Hexagonal V2Ru3Sb4 from first principles

The starting structure is that of Cu3V2Sb4 (P63/mmc), with Cu replaced by Ru.

Method
VASP relaxed the atoms and the lattice in PBE, with PBE PAW potentials (V_pv, Ru_pv, Sb), a 520 eV cutoff, Gaussian smearing of 0.1 eV and 4×4×5 k-points along the computed cell's own vectors. The spins are collinear and spin–orbit coupling is left out, so no moment has an orbital part. An atom's moment is the part within a sphere round it, so the atoms' moments needn't add up to the cell's. In a test, such moments on V to Ni lay typically 0.2 to 0.4 μB from measured ordered moments. In a test, a search of spin orders like the one below ended with antiparallel spins for three in four known antiferromagnets, and with parallel ones for seven in eight ferromagnets.

Computing times, on virtual CPUs of a shared Intel Xeon server
Method | k-points | Work | Runs | Total CPU time
PBE (VASP) | 4×4×5 | 1 cell of 18 atoms, relaxed | 5 | 4.3 h
A total includes any relaxation, mostly from another method's geometry, and further runs for band edges, spin states, other properties or references, whose cells and meshes can differ.

A machine-learned potential finds that the relaxed structure, once disturbed, distorts and gains about 11 meV per atom or more. The PBE formation energy is against the pure elements, each relaxed by the same method, and has no fitted corrections. In a test on known compounds, such values lay typically 0.05 eV per atom from measured enthalpies, and over 0.18 in one case of ten.

Results
Net spin moment of the 18-atom cell: PBE gives 7.42 μB
Formation energy: PBE gives 0.059 eV/atom
Volume: PBE gives 18.90 Å³ per atom

In PBE the state given has parallel spins, and no gap or one of under 0.1 eV. Its spins started with sizes of 2.5 μB on V. The crystal was first relaxed from a start with parallel spins, and one other pattern of signs was then tried at that geometry. The first state is the one given. The other had no atom with a moment of 0.1 μB or more, with a net moment of 0.00 μB for this cell, and lay 58 meV per atom of V above it. An order that wasn't tried may lie lower. The relaxation kept the symmetry of the atoms and their starting spins. Any distortions of under 0.02 Å were then averaged out.

As the formation energy is positive, the crystal is unstable against its elements in this method.

Structure
The crystal is hexagonal (P63/mmc). Its 18-atom cell in POSCAR format:
V2Ru3Sb4
1.0
8.5176 0 0
-4.2588 7.3764 0
0 0 5.4151
V Ru Sb
4 6 8
Direct
0.3333 0.6667 0.25
0.6667 0.3333 0.75
0 0 0.5
0 0 0
0.5 0.5 0.5
0.5 0 0.5
0 0.5 0.5
0.5 0.5 0
0.5 0 0
0 0.5 0
0.1566 0.8434 0.25
0.1566 0.3132 0.25
0.6868 0.8434 0.25
0.8434 0.1566 0.75
0.8434 0.6868 0.75
0.3132 0.1566 0.75
0.3333 0.6667 0.75
0.6667 0.3333 0.25

Spin moments in μB, in the same order of atoms:
PBE: 1.18 1.18 0.08 0.08 0.76 0.76 0.76 0.76 0.76 0.76 −0.01 −0.01 −0.01 −0.01 −0.01 −0.01 −0.03 −0.03